Relaxed structures: Si2GeN4

One point defect at a time was put into Si2GeN4: N vacancy (next to 2 Ge and 2 Si); Si vacancy (6-fold site); Si vacancy (4-fold site). The perfect cell has 28 atoms. Its lattice was held, and the atoms relaxed.

A neutral N vacancy (next to 2 Ge and 2 Si) in Si2GeN4 (Imma), 28-atom cell, relaxed in PBE (VASP):
27
Lattice="-3.9757 0 3.9757 -3.9895 0 -3.9895 0 -7.9662 0" pbc="T T T"
Ge -3 -6.966 -2.975
N -2.934 -5.007 -2.89
Si -2.006 -2.038 -1.984
N -1.1 -5.007 -1.056
N -5.04 -0.976 -1.088
Ge -1.014 -6.966 -0.989
N -2.979 -6.894 -1.01
Si -3 -4.962 -0.99
Ge -5.027 -2.983 -1.024
N -4.936 -4.979 -0.927
N -3.041 -3.065 -0.949
Si -3.986 -7.936 -0.003
N -3.063 -4.979 0.946
N -7.014 -1.03 0.874
N -0.971 -7.075 0.971
N -5.002 -6.892 1.012
Si -4.995 -4.987 1.005
N -4.976 -3.09 0.986
Ge -2.965 -2.983 1.037
N -0.983 -2.907 0.983
Si -0.958 -1.025 0.958
N -2.902 -0.976 1.051
Si -1.985 -5.985 1.985
Si -2.926 -0.868 2.926
N -3.002 -7.027 3.002
N -4.864 -1.03 3.025
Si -3.949 -3.985 3.949

A neutral Si vacancy (6-fold site) in Si2GeN4 (Imma), 28-atom cell, relaxed in PBE (VASP):
{"group": "P2/m", "cell": {"a": 5.623, "b": 5.642, "c": 7.966, "beta": 90.0}, "sites": [["Ge", "4o", 0.2398, 0.2582, 0.2467], ["N", "2m", 0.0004, 0, 0.7445], ["N", "2m", 0.4763, 0, 0.222], ["N", "2n", 0.0061, 0.5, 0.2637], ["N", "2n", 0.4904, 0.5, 0.2574], ["N", "4o", 0.2442, 0.2317, 0.9961], ["N", "4o", 0.3511, 0.2271, 0.5025], ["Si", "1a", 0, 0, 0], ["Si", "1d", 0.5, 0, 0], ["Si", "1h", 0.5, 0.5, 0.5], ["Si", "2m", 0.2797, 0, 0.647], ["Si", "2n", 0.2419, 0.5, 0.869]]}

A neutral Si vacancy (4-fold site) in Si2GeN4 (Imma), 28-atom cell, relaxed in PBE (VASP):
27
Lattice="-3.9757 0 3.9757 -3.9895 0 -3.9895 0 -7.9662 0" pbc="T T T"
N -3.06 -1.031 -3.06
Ge -2.958 -7.01 -2.958
N -2.628 -5.099 -2.628
Si -1.995 -2.074 -1.995
N -1.362 -5.099 -1.362
N -5.034 -0.919 -1.058
Ge -1.031 -7.01 -1.031
N -3.002 -6.946 -0.988
N -3.026 -3.086 -0.963
Ge -4.959 -2.929 -0.983
N -4.922 -4.985 -0.946
Si -3.079 -5.023 -0.91
N -0.929 -1.031 -0.929
Si -3.983 -0.002 -0.007
N -0.948 -7.002 0.948
Si -4.886 -5.023 0.896
N -3.043 -4.985 0.932
N -4.939 -3.086 0.949
N -4.964 -6.946 0.974
Ge -3.006 -2.929 0.97
Si -1.017 -0.966 1.017
N -2.931 -0.919 1.044
N -1.125 -2.769 1.125
Si -1.988 -5.978 1.988
N -2.851 -2.769 2.851
N -3.028 -7.002 3.028
Si -2.959 -0.966 2.959
